Relaxed structures: Ti6MnCo

Hydrostatic pressure was applied to Ti6MnCo. The atoms and the lattice relaxed at each pressure.

Ti6MnCo (I4/mmm), relaxed in PBEsol (Quantum ESPRESSO):
{"group": "I4/mmm", "cell": {"a": 4.174, "c": 13.325}, "sites": [["Co", "2b", 0, 0, 0.5], ["Mn", "2a", 0, 0, 0], ["Ti", "4e", 0, 0, 0.2472], ["Ti", "8g", 0, 0.5, 0.1088]]}

Ti6MnCo (I4/mmm), at 1.5 GPa, relaxed in r2SCAN (VASP):
{"group": "I4/mmm", "cell": {"a": 4.201, "c": 13.482}, "sites": [["Co", "2b", 0, 0, 0.5], ["Mn", "2a", 0, 0, 0], ["Ti", "4e", 0, 0, 0.247], ["Ti", "8g", 0, 0.5, 0.1083]]}

Ti6MnCo (I4/mmm), at 1.5 GPa, relaxed in PBEsol (Quantum ESPRESSO):
{"group": "I4/mmm", "cell": {"a": 4.162, "c": 13.267}, "sites": [["Co", "2b", 0, 0, 0.5], ["Mn", "2a", 0, 0, 0], ["Ti", "4e", 0, 0, 0.2472], ["Ti", "8g", 0, 0.5, 0.1091]]}

Ti6MnCo (I4/mmm), at 3 GPa, relaxed in r2SCAN (VASP):
{"group": "I4/mmm", "cell": {"a": 4.188, "c": 13.425}, "sites": [["Co", "2b", 0, 0, 0.5], ["Mn", "2a", 0, 0, 0], ["Ti", "4e", 0, 0, 0.2471], ["Ti", "8g", 0, 0.5, 0.1085]]}

Ti6MnCo (I4/mmm), at 3 GPa, relaxed in PBEsol (Quantum ESPRESSO):
{"group": "I4/mmm", "cell": {"a": 4.15, "c": 13.213}, "sites": [["Co", "2b", 0, 0, 0.5], ["Mn", "2a", 0, 0, 0], ["Ti", "4e", 0, 0, 0.2472], ["Ti", "8g", 0, 0.5, 0.1093]]}

Ti6MnCo (I4/mmm), at 4.5 GPa, relaxed in r2SCAN (VASP):
{"group": "I4/mmm", "cell": {"a": 4.176, "c": 13.37}, "sites": [["Co", "2b", 0, 0, 0.5], ["Mn", "2a", 0, 0, 0], ["Ti", "4e", 0, 0, 0.2471], ["Ti", "8g", 0, 0.5, 0.1087]]}

Ti6MnCo (I4/mmm), at 4.5 GPa, relaxed in PBEsol (Quantum ESPRESSO):
{"group": "I4/mmm", "cell": {"a": 4.138, "c": 13.161}, "sites": [["Co", "2b", 0, 0, 0.5], ["Mn", "2a", 0, 0, 0], ["Ti", "4e", 0, 0, 0.2473], ["Ti", "8g", 0, 0.5, 0.1095]]}

Ti6MnCo (I4/mmm), at 6 GPa, relaxed in r2SCAN (VASP):
{"group": "I4/mmm", "cell": {"a": 4.165, "c": 13.317}, "sites": [["Co", "2b", 0, 0, 0.5], ["Mn", "2a", 0, 0, 0], ["Ti", "4e", 0, 0, 0.2471], ["Ti", "8g", 0, 0.5, 0.1089]]}

Ti6MnCo (I4/mmm), at 6 GPa, relaxed in PBEsol (Quantum ESPRESSO):
{"group": "I4/mmm", "cell": {"a": 4.127, "c": 13.111}, "sites": [["Co", "2b", 0, 0, 0.5], ["Mn", "2a", 0, 0, 0], ["Ti", "4e", 0, 0, 0.2473], ["Ti", "8g", 0, 0.5, 0.1097]]}
